Crystal record: Mn3NP (Cmcm)

This crystal was modelled from Cr3NP (Cmcm) by replacing Cr by Mn.

Method
Structure relaxed by PBEsol in a DFT program. Relaxed separately: the hybrid HSE06, the machine-learned potential MACE-MPA-0 and r2SCAN.

Computing times, on virtual CPUs of a shared AMD EPYC server
Method | k-points | One run
PBEsol | 11×11×4 | 1.7 min on 1 CPU
r2SCAN | 11×11×4 | 87 s on 1 CPU
HSE06 | 10×10×4 | 76 s on 16 CPUs
MACE-MPA-0 | n/a | under 1 s on 1 CPU
PBEsol+DMFT (w2dynamics) | 12×12×6 | not given
One run is the wall time to compute the 10-atom cell from scratch, at fixed geometry with those k-points, plus any analysis of its bands, orbitals and charges, which differs between methods. DMFT's k-points and times are for primitive cells, which can have fewer atoms, and one run covers its bands and all the iterations of its loop.

The formation energy's elemental references include antiferromagnetic fcc Mn and orthorhombic P. HSE06 tends to make a metal's bands too wide and its moments too large, so a GGA is often nearer to measurement. The density of states is a broadened average over interpolated bands, and can be 20% or more from the value at the Fermi level itself. Bulk Mn3NP was computed with parallel spins. At its relaxed geometry under PBEsol, the lower of two antiparallel starts ends about 50 meV per magnetic atom higher, and no other order was tried.

Structure
The crystal is orthorhombic (Cmcm). Its primitive cell in POSCAR format:
Mn3NP
1.0
1.4668 -4.853 0
1.4668 4.853 0
0 0 6.989
N P Mn
2 2 6
Direct
0 0 0
0 0 0.5
0.255 0.745 0.25
0.745 0.255 0.75
0.9385 0.0615 0.25
0.0615 0.9385 0.75
0.6362 0.3638 0.049
0.3638 0.6362 0.951
0.3638 0.6362 0.549
0.6362 0.3638 0.451

Stability
At 0 K, PBEsol finds no imaginary vibration at the zone centre.

Properties
Property | Method and value
Formation energy (eV/atom) | PBEsol gives −0.548, MACE-MPA-0 gives −0.404
Spin moment per atom (μB) | PBEsol gives 1.10, HSE06 gives 2.60, r2SCAN gives 1.66
Volume per atom (Å³) | PBEsol gives 9.95, MACE-MPA-0 gives 10.28
Bulk modulus (GPa) | PBEsol gives 254, MACE-MPA-0 gives 99
Density of states at E_F (states/eV per atom) | PBEsol gives 0.61, HSE06 gives 0.18, r2SCAN gives 0.55
Shear modulus (GPa) | PBEsol gives 114, MACE-MPA-0 gives 44

It has no band gap in PBEsol, and the states at the Fermi level are mainly Mn d. It has none in HSE06 either. The hybrid HISS in a DFT program has no result, as it relaxes the parent to another structure. Dynamical mean-field theory (PBEsol+DMFT in w2dynamics; U = 6.8 eV and J = 0.76 eV on Mn d; a static U of 6 eV on N p and 2 eV on P p) describes the paramagnet at 600 K. Such results depend on U and J, and some true Mott insulators stay metals. The paramagnet is a bad metal, in which d electrons of Mn scatter too strongly to form quasiparticles, so it has no mass enhancement. It has unscreened d moments of up to 1.8 μB.